Relaxed structures: Nb2W2C3

In Nb2W2C3, every W atom was replaced by Si or Hf. Each began in the structure of Nb2W2C3, and the atoms and the lattice relaxed within its symmetry.

Nb2W2C3 (I4/mmm), relaxed in PBE (VASP):
{"group": "I4/mmm", "cell": {"a": 4.38, "c": 8.856}, "sites": [["C", "2a", 0, 0, 0], ["C", "4d", 0, 0.5, 0.25], ["Nb", "4c", 0, 0.5, 0], ["W", "4e", 0, 0, 0.2349]]}

Nb2W2C3 (I4/mmm), relaxed in r2SCAN (our DFT code):
{"group": "I4/mmm", "cell": {"a": 4.364, "c": 8.807}, "sites": [["C", "2a", 0, 0, 0], ["C", "4d", 0, 0.5, 0.25], ["Nb", "4c", 0, 0.5, 0], ["W", "4e", 0, 0, 0.2351]]}

Nb2W2C3 (I4/mmm), relaxed in optB88-vdW (CP2K):
{"group": "I4/mmm", "cell": {"a": 4.372, "c": 8.829}, "sites": [["C", "2a", 0, 0, 0], ["C", "4d", 0, 0.5, 0.25], ["Nb", "4c", 0, 0.5, 0], ["W", "4e", 0, 0, 0.2361]]}

Nb2Si2C3 (I4/mmm), unstable to distortion according to a learned potential, relaxed in PBE (VASP):
{"group": "I4/mmm", "cell": {"a": 4.26, "c": 8.935}, "sites": [["C", "2a", 0, 0, 0], ["C", "4d", 0, 0.5, 0.25], ["Nb", "4c", 0, 0.5, 0], ["Si", "4e", 0, 0, 0.2297]]}

Nb2Si2C3 (I4/mmm), unstable to distortion according to a learned potential, relaxed in r2SCAN (our DFT code):
{"group": "I4/mmm", "cell": {"a": 4.237, "c": 8.858}, "sites": [["C", "2a", 0, 0, 0], ["C", "4d", 0, 0.5, 0.25], ["Nb", "4c", 0, 0.5, 0], ["Si", "4e", 0, 0, 0.231]]}

Nb2Si2C3 (I4/mmm), unstable to distortion according to a learned potential, relaxed in optB88-vdW (CP2K):
{"group": "I4/mmm", "cell": {"a": 4.259, "c": 8.904}, "sites": [["C", "2a", 0, 0, 0], ["C", "4d", 0, 0.5, 0.25], ["Nb", "4c", 0, 0.5, 0], ["Si", "4e", 0, 0, 0.2312]]}

Nb2Hf2C3 (I4/mmm), relaxed in PBE (VASP):
{"group": "I4/mmm", "cell": {"a": 4.58, "c": 9.003}, "sites": [["C", "2a", 0, 0, 0], ["C", "4d", 0, 0.5, 0.25], ["Hf", "4e", 0, 0, 0.2433], ["Nb", "4c", 0, 0.5, 0]]}

Nb2Hf2C3 (I4/mmm), relaxed in r2SCAN (our DFT code):
{"group": "I4/mmm", "cell": {"a": 4.57, "c": 8.962}, "sites": [["C", "2a", 0, 0, 0], ["C", "4d", 0, 0.5, 0.25], ["Hf", "4e", 0, 0, 0.2435], ["Nb", "4c", 0, 0.5, 0]]}

Nb2Hf2C3 (I4/mmm), relaxed in optB88-vdW (CP2K):
{"group": "I4/mmm", "cell": {"a": 4.563, "c": 8.967}, "sites": [["C", "2a", 0, 0, 0], ["C", "4d", 0, 0.5, 0.25], ["Hf", "4e", 0, 0, 0.2434], ["Nb", "4c", 0, 0.5, 0]]}

Nb2Hf2C3 (I4/mmm), held on the lattice of Nb2W2C3, relaxed in PBEsol (our DFT code):
{"group": "I4/mmm", "cell": {"a": 4.339, "c": 8.753}, "sites": [["C", "2a", 0, 0, 0], ["C", "4d", 0, 0.5, 0.25], ["Hf", "4e", 0, 0, 0.2466], ["Nb", "4c", 0, 0.5, 0]]}

Nb2Hf2C3 (I4/mmm), held on the lattice of Nb2W2C3, relaxed in PBE (VASP):
{"group": "I4/mmm", "cell": {"a": 4.38, "c": 8.856}, "sites": [["C", "2a", 0, 0, 0], ["C", "4d", 0, 0.5, 0.25], ["Hf", "4e", 0, 0, 0.246], ["Nb", "4c", 0, 0.5, 0]]}

Nb2Hf2C3 (I4/mmm), held on the lattice of Nb2W2C3, relaxed in r2SCAN (our DFT code):
{"group": "I4/mmm", "cell": {"a": 4.364, "c": 8.807}, "sites": [["C", "2a", 0, 0, 0], ["C", "4d", 0, 0.5, 0.25], ["Hf", "4e", 0, 0, 0.2461], ["Nb", "4c", 0, 0.5, 0]]}

Nb2Hf2C3 (I4/mmm), held on the lattice of Nb2W2C3, relaxed in optB88-vdW (CP2K):
{"group": "I4/mmm", "cell": {"a": 4.372, "c": 8.829}, "sites": [["C", "2a", 0, 0, 0], ["C", "4d", 0, 0.5, 0.25], ["Hf", "4e", 0, 0, 0.2461], ["Nb", "4c", 0, 0.5, 0]]}
